Computed properties of PtNi2GeSi2 (Pm)

PtNi2GeSi2 was built from CoNi2GeSi2 (Pm; itself made from NiSi by substitution) by replacing Co by Pt.

Method
Structure relaxed by PBEsol in the program VASP. Relaxed separately: the machine-learned potential PET-OMat-S.

Computing times, on virtual CPUs of a shared server
Method | k-points | One run
PBEsol (VASP) | 7×10×4 | 2.3 min on 8 CPUs
SCAN (VASP) | 7×10×4 | 6.1 min on 8 CPUs
PET-OMat-S | n/a | under 1 s on 1 CPU
One run is the wall time to compute the 12-atom cell from scratch, at fixed geometry with those k-points, plus any analysis of its bands, orbitals and charges, which differs between methods.

The density of states is a broadened average over interpolated bands, and can be 20% or more from the value at the Fermi level itself. The properties listed below are for a state with no moment on Ni.

Structure
The crystal is monoclinic (Pm). Its primitive cell in fractional coordinates:
a, b, c = 4.857, 3.298, 9.664 Å; α, β, γ = 90°, 90.07°, 90°
Si 0.1605 0 0.0135
Si 0.8486 0.5 0.1567
Si 0.1648 0 0.3301
Si 0.1687 0 0.6566
Pt 0.6609 0 0.3203
Pt 0.3354 0.5 0.8377
Ni 0.6624 0 0.0114
Ni 0.3307 0.5 0.166
Ni 0.3357 0.5 0.495
Ni 0.6587 0 0.6673
Ge 0.8394 0.5 0.5085
Ge 0.8339 0.5 0.8367

Properties
Property | PBEsol | PET-OMat-S
Formation energy (eV/atom) | −0.458 | −0.376
Volume per atom (Å³) | 12.90 | 13.30
Bulk modulus (GPa) | n/a | 155
Density of states within 0.4 eV of E_F (states/eV per atom) | 0.29 | n/a

It has no band gap in PBEsol.

Stability
At 0 K, PET-OMat-S finds no imaginary vibration in a supercell of 48 atoms.